CaCuF6 (C2/m)

The starting structure is a calculated one from the Alexandria database (agm002389209).

How was it computed?
GPAW relaxed the cell in PBEsol, with GPAW's PBE PAW data sets, plane waves to 600 eV, Gaussian smearing of 0.1 eV. That geometry also served for r2SCAN (VASP) and MS-PBEl (VASP). A copy was also relaxed with the machine-learned potential SevenNet-0.

Computing times, on virtual CPUs of a shared Intel Xeon server
Method | k-points | One run
PBEsol (GPAW) | 8×8×8 | 4 min on 8 CPUs
r2SCAN (VASP) | 8×8×8 | not given
MS-PBEl (VASP) | 8×8×8 | not given
HSE06 (VASP) | 5×5×4 | not given
SevenNet-0 | n/a | under 1 s on 1 CPU
PBEsol+DMFT (w2dynamics) | 8×8×8 | not given
One run is the wall time to compute the 8-atom cell from scratch, at fixed geometry with those k-points, plus any analysis of its bands, orbitals and charges, which differs between methods. DMFT's k-points and times are for primitive cells, which can have fewer atoms, and one run covers its bands and all the iterations of its loop.

A machine-learned potential finds that this structure, once disturbed, distorts and gains at least 9 meV per atom. PBEsol often misses the gap of magnetic compounds like this one. MS-PBEl is a meta-GGA “made simple”, meant for molecules on metals. The density of states is a broadened average over interpolated bands, and can be 20% or more from the value at the Fermi level itself. The spins were started parallel, and another order may lie lower. A review of the runs doubts the spin moment per atom and density of states from PBEsol (GPAW), as the run may have ended in a false, metastable or unconverged electronic or spin state.

What does the calculation predict?
Property | Method and value
Formation energy (eV/atom) | PBEsol gives −2.072, SevenNet-0 gives −2.106
Spin moment per atom (μB) | PBEsol gives 0.00, r2SCAN gives 0.13, MS-PBEl gives 0.12
Volume per atom (Å³) | PBEsol gives 11.67, SevenNet-0 gives 12.21
Density of states at E_F (states/eV per atom) | PBEsol gives 0.45, r2SCAN gives 0.23, MS-PBEl gives 0.23

It has no band gap in PBEsol, and the states at the Fermi level are mainly Cu d and F p. In Quantum ESPRESSO, PBEsol converged to another spin state. Dynamical mean-field theory (PBEsol+DMFT in w2dynamics; U = 9.4 eV and J = 0.98 eV on Cu d; a static U of 12 eV on F p) describes the paramagnet at 600 K. Such results depend on U and J, and some true Mott insulators stay metals. The paramagnet is a metal whose quasiparticles are damped, so its mass enhancement is rough. It has a mass enhancement of 2.2 and unscreened d moments of up to 0.7 μB.

What is known of its stability?
At 0 K, SevenNet-0 finds almost no stiffness against one strain.

Where are the atoms?
The crystal is monoclinic (C2/m). Its primitive cell in extended XYZ format, in Å:
8
Lattice="3.008 -3.3297 0.0123 3.008 3.3297 0.0123 -1.7698 0 4.6515" pbc="T T T"
F 0.312 0 2.375
F 3.935 0 2.301
F 2.299 -1.233 3.734
F 1.947 1.233 0.943
F 1.947 -1.233 0.943
F 2.299 1.233 3.734
Ca 0 0 0
Cu 2.123 0 2.338